Orthorhombic Ti2F3Br3 from first principles

Ti2F3Br3 was modelled from Ti2Cl3Br3 (Amm2) by replacing Cl by F.

The geometry is from rev-vdW-DF2 (VASP, 520 eV cutoff) under symmetry constraints. Single-point runs followed with the hybrid HSE06+D3(BJ) (VASP). Values from r2SCAN+D3(BJ) (GPAW) follow a separate relaxation.

Computing times, on virtual CPUs of a shared Intel Xeon server
Method | k-points | One run
rev-vdW-DF2 (VASP) | 7×7×7 | not given
r2SCAN+D3(BJ) (GPAW) | 7×7×7 | 3.4 min on 8 CPUs
HSE06+D3(BJ) (VASP) | 6×6×6 | not given
PBEsol+DMFT (w2dynamics) | 6×6×6 | not given
One run is the wall time to compute the 8-atom cell from scratch, at fixed geometry with those k-points, plus any analysis of its bands, orbitals and charges, which differs between methods. HSE06+D3(BJ) (VASP) takes its exact exchange from every second k-point along each axis. DMFT's k-points and times are for primitive cells, which can have fewer atoms, and one run covers its bands and all the iterations of its loop.

The formation energy's elemental references include the Br2 molecule.

Method | Band gap (eV) | Formation energy (eV/atom) | Volume per atom (Å³)
rev-vdW-DF2 | 0.23 | −2.334 | 22.96
HSE06+D3(BJ) | 1.35 | n/a | n/a
r2SCAN+D3(BJ) | 0.55 | −2.457 | 23.03

Dynamical mean-field theory (PBEsol+DMFT in w2dynamics; U = 4.6 eV and J = 0.57 eV on Ti d; a static U of 3 eV on Br p and 12 eV on F p) describes the paramagnet at 600 K. Such results depend on U and J, and some true Mott insulators stay metals. The paramagnet is a Fermi liquid. It has a mass enhancement of 1.5 and no large unscreened d moment.

data_Ti2F3Br3
_symmetry_space_group_name_H-M 'Amm2'
_symmetry_Int_Tables_number 38
_cell_length_a 5.379
_cell_length_b 10.258
_cell_length_c 6.658
_cell_angle_alpha 90
_cell_angle_beta 90
_cell_angle_gamma 90
loop_
_atom_site_label
_atom_site_fract_x
_atom_site_fract_y
_atom_site_fract_z
F1 0.5 0 0.2403
F2 0 0.1207 0.1343
Ti1 0.2543 0 0.0101
Br1 0 0 0.6873
Br2 0.5 0.3082 0.3857

Ti has 3 Br at 2.51 to 2.55 and 3 F at 2.02 Å.